Crystal record: Ta2NbGe2 (P4/mbm)

The starting structure is a calculated one from the Alexandria database (agm002980137).

Method
VASP relaxed the cell in r2SCAN, with PBE PAW potentials (Ge_d, Nb_sv, Ta_pv), a 500 eV cutoff, Gaussian smearing of 0.1 eV. That geometry also served for the hybrid HSE06 (VASP). A copy was also relaxed with PBEsol (GPAW) and the machine-learned potential SevenNet-0.

Computing times, on virtual CPUs of a shared Intel Xeon server
Method | k-points | One run
r2SCAN (VASP) | 5×5×10 | not given
r2SCAN (GPAW) | 5×5×10 | 5.4 min on 8 CPUs
PBEsol (GPAW) | 5×5×10 | 1.7 min on 2 CPUs
HSE06 (VASP) | 6×6×10 | not given
SevenNet-0 | n/a | under 1 s on 1 CPU
PBEsol+DMFT (w2dynamics) | 10×6×6 | not given
One run is the wall time to compute the 10-atom cell from scratch, at fixed geometry with those k-points, plus any analysis of its bands, orbitals and charges, which differs between methods. HSE06 (VASP) takes its exact exchange from every second k-point along each axis. DMFT's k-points and times are for primitive cells, which can have fewer atoms, and one run covers its bands and all the iterations of its loop.

HSE06 tends to make a metal's bands too wide and its moments too large, so a GGA is often nearer to measurement. The density of states is a broadened average over interpolated bands, and can be 20% or more from the value at the Fermi level itself.

Structure
Tetragonal, P4/mbm (No. 127), with a = 6.836 Å, c = 3.550 Å
Ge 4h (0.134, 0.366, 1/2)
Nb 2b (0, 0, 1/2)
Ta 4g (0.335, 0.165, 0)

Properties
Property | Method and value
Formation energy (eV/atom) | r2SCAN gives −0.363, PBEsol gives −0.387, SevenNet-0 gives −0.370
Volume per atom (Å³) | r2SCAN gives 16.59, PBEsol gives 16.36, SevenNet-0 gives 17.08
Bulk modulus (GPa) | PBEsol gives 202, SevenNet-0 gives 160
Density of states at E_F (states/eV per atom) | r2SCAN gives 0.51, HSE06 gives 0.43, PBEsol gives 0.56
Shear modulus (GPa) | PBEsol gives 95, SevenNet-0 gives 34
Debye temperature from elasticity (K) | PBEsol gives 366, SevenNet-0 gives 222

It has no band gap in r2SCAN, and the states at the Fermi level are mainly Ta d and Nb d. It has none in HSE06 either. VdW-DF2 in the program VASP disagrees on the formation energy, giving −0.047 eV/atom. Dynamical mean-field theory (PBEsol+DMFT in w2dynamics; U = 3 eV and J = 0.48 eV on Nb d) describes the paramagnet at 600 K. Such results depend on U and J. The paramagnet is a Fermi liquid. It has a mass enhancement of 1.0 and no large unscreened d moment.

Stability
At 0 K, PBEsol finds no imaginary vibration at the zone centre.